Ba3SrZr4O12 (Im-3m)

This crystal was modelled from BaTiO3 (Amm2) by replacing Ti by Zr, then relaxing it anew from a structure of space group P4mm, then replacing 25% of the Ba by Sr in an ordered pattern.

The DFT code relaxed the cell in PBE, with the DFT code's soft PAW datasets, plane waves to 420 eV, Gaussian smearing of 0.02 eV. That geometry also served for the hybrid PBE0+D3(BJ). A copy was also relaxed with the machine-learned potential SevenNet-0+D3(BJ).

Computing times, on virtual CPUs of a shared Intel Xeon (Granite Rapids) server
Method | k-points | One run
PBE | 4×4×4 | 16 s on 1 CPU
r2SCAN | 4×4×4 | 96 s on 2 CPUs
PBE0+D3(BJ) | 2×2×2 | 2.3 min on 1 CPU
SevenNet-0+D3(BJ) | n/a | under 1 s on 1 CPU
One run is the wall time to compute the 20-atom cell from scratch, at fixed geometry with those k-points, plus any analysis of its bands, orbitals and charges, which differs between methods.

The crystal is cubic (Im-3m). Its primitive cell in POSCAR format:
Ba3SrZr4O12
1.0
4.2135 4.2135 4.2135
-4.2135 4.2135 -4.2135
-4.2135 4.2135 4.2135
O Zr Sr Ba
12 4 1 3
Direct
0.2513 0.2127 0.036
0.2513 0.7153 0.5334
0.7487 0.2127 0.5386
0.7487 0.7153 0.036
0.2513 0.964 0.7873
0.2513 0.4666 0.2847
0.7487 0.964 0.2847
0.7487 0.4614 0.7873
0.0026 0.7153 0.2847
0.9974 0.2127 0.7873
0.5 0.7153 0.7873
0.5 0.2127 0.2847
0 0.964 0.036
0 0.464 0.536
0.5 0.964 0.536
0.5 0.464 0.036
0.5 0.964 0.036
0.5 0.464 0.536
0 0.964 0.536
0 0.464 0.036

Zr has 6 O at 2.11 Å.

Band gap (eV): PBE gives 3.21, PBE0+D3(BJ) gives 5.44
Formation energy (eV/atom): PBE gives −3.272, SevenNet-0+D3(BJ) gives −3.341
Volume per atom (Å³): PBE gives 14.96, SevenNet-0+D3(BJ) gives 15.01
Harmonic-mean electron mass (m_e): PBE gives 0.511

In PBE the valence edge is mainly O p; the conduction edge is mainly Zr d.

At 0 K, PBE finds it unstable, with imaginary vibration at the zone centre (down to 83i cm⁻¹).